Relaxed structures: Ir6SiGe

A uniaxial stress strained Ir6SiGe along [001]. Positive strain is tensile. The atoms and the rest of the lattice relaxed, so that the only stress is the imposed one.

Ir6SiGe (I-42m), relaxed in LDA (VASP):
{"group": "I-42m", "cell": {"a": 5.23, "c": 8.055}, "sites": [["Ge", "2b", 0, 0, 0.5], ["Ir", "4c", 0, 0.5, 0], ["Ir", "8i", 0.1866, 0.1866, 0.2462], ["Si", "2a", 0, 0, 0]]}

Ir6SiGe (I-42m), relaxed in r2SCAN+SOC (our DFT code):
{"group": "I-42m", "cell": {"a": 5.263, "c": 8.089}, "sites": [["Ge", "2b", 0, 0, 0.5], ["Ir", "4c", 0, 0.5, 0], ["Ir", "8i", 0.1852, 0.1852, 0.2459], ["Si", "2a", 0, 0, 0]]}

Ir6SiGe (I-42m), relaxed in r2SCAN-L (VASP):
{"group": "I-42m", "cell": {"a": 5.303, "c": 8.143}, "sites": [["Ge", "2b", 0, 0, 0.5], ["Ir", "4c", 0, 0.5, 0], ["Ir", "8i", 0.185, 0.185, 0.2453], ["Si", "2a", 0, 0, 0]]}

Ir6SiGe (I-42m), +0.75% uniaxial strain along [001], relaxed in r2SCAN (our DFT code):
{"group": "I-42m", "cell": {"a": 5.251, "c": 8.141}, "sites": [["Ge", "2b", 0, 0, 0.5], ["Ir", "4c", 0, 0.5, 0], ["Ir", "8i", 0.1852, 0.1852, 0.2459], ["Si", "2a", 0, 0, 0]]}

Ir6SiGe (I-42m), +0.75% uniaxial strain along [001], relaxed in PBEsol (our DFT code):
{"group": "I-42m", "cell": {"a": 5.229, "c": 8.13}, "sites": [["Ge", "2b", 0, 0, 0.5], ["Ir", "4c", 0, 0.5, 0], ["Ir", "8i", 0.1864, 0.1864, 0.246], ["Si", "2a", 0, 0, 0]]}

Ir6SiGe (I-42m), +0.75% uniaxial strain along [001], relaxed in r2SCAN+SOC (our DFT code):
{"group": "I-42m", "cell": {"a": 5.25, "c": 8.15}, "sites": [["Ge", "2b", 0, 0, 0.5], ["Ir", "4c", 0, 0.5, 0], ["Ir", "8i", 0.185, 0.185, 0.2459], ["Si", "2a", 0, 0, 0]]}

Ir6SiGe (I-42m), +0.75% uniaxial strain along [001], relaxed in r2SCAN-L (VASP):
{"group": "I-42m", "cell": {"a": 5.29, "c": 8.204}, "sites": [["Ge", "2b", 0, 0, 0.5], ["Ir", "4c", 0, 0.5, 0], ["Ir", "8i", 0.1849, 0.1849, 0.2453], ["Si", "2a", 0, 0, 0]]}

Ir6SiGe (I-42m), +0.75% uniaxial strain along [001], relaxed in HSE06 (our DFT code):
{"group": "I-42m", "cell": {"a": 5.221, "c": 8.124}, "sites": [["Ge", "2b", 0, 0, 0.5], ["Ir", "4c", 0, 0.5, 0], ["Ir", "8i", 0.1853, 0.1853, 0.2463], ["Si", "2a", 0, 0, 0]]}

Ir6SiGe (I-42m), +1.5% uniaxial strain along [001], relaxed in r2SCAN (our DFT code):
{"group": "I-42m", "cell": {"a": 5.239, "c": 8.201}, "sites": [["Ge", "2b", 0, 0, 0.5], ["Ir", "4c", 0, 0.5, 0], ["Ir", "8i", 0.1851, 0.1851, 0.2459], ["Si", "2a", 0, 0, 0]]}

Ir6SiGe (I-42m), +1.5% uniaxial strain along [001], relaxed in PBEsol (our DFT code):
{"group": "I-42m", "cell": {"a": 5.217, "c": 8.191}, "sites": [["Ge", "2b", 0, 0, 0.5], ["Ir", "4c", 0, 0.5, 0], ["Ir", "8i", 0.1863, 0.1863, 0.246], ["Si", "2a", 0, 0, 0]]}

Ir6SiGe (I-42m), +1.5% uniaxial strain along [001], relaxed in r2SCAN+SOC (our DFT code):
{"group": "I-42m", "cell": {"a": 5.238, "c": 8.211}, "sites": [["Ge", "2b", 0, 0, 0.5], ["Ir", "4c", 0, 0.5, 0], ["Ir", "8i", 0.1849, 0.1849, 0.2458], ["Si", "2a", 0, 0, 0]]}

Ir6SiGe (I-42m), +1.5% uniaxial strain along [001], relaxed in r2SCAN-L (VASP):
{"group": "I-42m", "cell": {"a": 5.278, "c": 8.265}, "sites": [["Ge", "2b", 0, 0, 0.5], ["Ir", "4c", 0, 0.5, 0], ["Ir", "8i", 0.1848, 0.1848, 0.2453], ["Si", "2a", 0, 0, 0]]}

Ir6SiGe (I-42m), +1.5% uniaxial strain along [001], relaxed in HSE06 (our DFT code):
{"group": "I-42m", "cell": {"a": 5.21, "c": 8.184}, "sites": [["Ge", "2b", 0, 0, 0.5], ["Ir", "4c", 0, 0.5, 0], ["Ir", "8i", 0.1853, 0.1853, 0.2462], ["Si", "2a", 0, 0, 0]]}

Ir6SiGe (I-42m), +2.25% uniaxial strain along [001], relaxed in r2SCAN (our DFT code):
{"group": "I-42m", "cell": {"a": 5.227, "c": 8.262}, "sites": [["Ge", "2b", 0, 0, 0.5], ["Ir", "4c", 0, 0.5, 0], ["Ir", "8i", 0.185, 0.185, 0.2459], ["Si", "2a", 0, 0, 0]]}

Ir6SiGe (I-42m), +2.25% uniaxial strain along [001], relaxed in PBEsol (our DFT code):
{"group": "I-42m", "cell": {"a": 5.206, "c": 8.251}, "sites": [["Ge", "2b", 0, 0, 0.5], ["Ir", "4c", 0, 0.5, 0], ["Ir", "8i", 0.1861, 0.1861, 0.2459], ["Si", "2a", 0, 0, 0]]}

Ir6SiGe (I-42m), +2.25% uniaxial strain along [001], relaxed in LDA (VASP):
{"group": "I-42m", "cell": {"a": 5.194, "c": 8.236}, "sites": [["Ge", "2b", 0, 0, 0.5], ["Ir", "4c", 0, 0.5, 0], ["Ir", "8i", 0.1861, 0.1861, 0.2462], ["Si", "2a", 0, 0, 0]]}

Ir6SiGe (I-42m), +2.25% uniaxial strain along [001], relaxed in r2SCAN+SOC (our DFT code):
{"group": "I-42m", "cell": {"a": 5.226, "c": 8.271}, "sites": [["Ge", "2b", 0, 0, 0.5], ["Ir", "4c", 0, 0.5, 0], ["Ir", "8i", 0.1848, 0.1848, 0.2457], ["Si", "2a", 0, 0, 0]]}

Ir6SiGe (I-42m), +2.25% uniaxial strain along [001], relaxed in r2SCAN-L (VASP):
{"group": "I-42m", "cell": {"a": 5.265, "c": 8.326}, "sites": [["Ge", "2b", 0, 0, 0.5], ["Ir", "4c", 0, 0.5, 0], ["Ir", "8i", 0.1847, 0.1847, 0.2453], ["Si", "2a", 0, 0, 0]]}

Ir6SiGe (I-42m), +2.25% uniaxial strain along [001], relaxed in HSE06 (our DFT code):
{"group": "I-42m", "cell": {"a": 5.198, "c": 8.245}, "sites": [["Ge", "2b", 0, 0, 0.5], ["Ir", "4c", 0, 0.5, 0], ["Ir", "8i", 0.1852, 0.1852, 0.2462], ["Si", "2a", 0, 0, 0]]}

Ir6SiGe (I-42m), +2.25% uniaxial strain along [001], other dimensions held, relaxed in r2SCAN (our DFT code):
{"group": "I-42m", "cell": {"a": 5.264, "c": 8.262}, "sites": [["Ge", "2b", 0, 0, 0.5], ["Ir", "4c", 0, 0.5, 0], ["Ir", "8i", 0.1846, 0.1846, 0.2458], ["Si", "2a", 0, 0, 0]]}

Ir6SiGe (I-42m), +2.25% uniaxial strain along [001], other dimensions held, relaxed in PBEsol (our DFT code):
{"group": "I-42m", "cell": {"a": 5.242, "c": 8.251}, "sites": [["Ge", "2b", 0, 0, 0.5], ["Ir", "4c", 0, 0.5, 0], ["Ir", "8i", 0.1858, 0.1858, 0.2459], ["Si", "2a", 0, 0, 0]]}

Ir6SiGe (I-42m), +2.25% uniaxial strain along [001], other dimensions held, relaxed in r2SCAN+SOC (our DFT code):
{"group": "I-42m", "cell": {"a": 5.263, "c": 8.271}, "sites": [["Ge", "2b", 0, 0, 0.5], ["Ir", "4c", 0, 0.5, 0], ["Ir", "8i", 0.1844, 0.1844, 0.2457], ["Si", "2a", 0, 0, 0]]}

Ir6SiGe (I-42m), +2.25% uniaxial strain along [001], other dimensions held, relaxed in r2SCAN-L (VASP):
{"group": "I-42m", "cell": {"a": 5.303, "c": 8.326}, "sites": [["Ge", "2b", 0, 0, 0.5], ["Ir", "4c", 0, 0.5, 0], ["Ir", "8i", 0.1842, 0.1842, 0.2451], ["Si", "2a", 0, 0, 0]]}

Ir6SiGe (I-42m), +2.25% uniaxial strain along [001], other dimensions held, relaxed in HSE06 (our DFT code):
{"group": "I-42m", "cell": {"a": 5.233, "c": 8.245}, "sites": [["Ge", "2b", 0, 0, 0.5], ["Ir", "4c", 0, 0.5, 0], ["Ir", "8i", 0.1848, 0.1848, 0.2461], ["Si", "2a", 0, 0, 0]]}
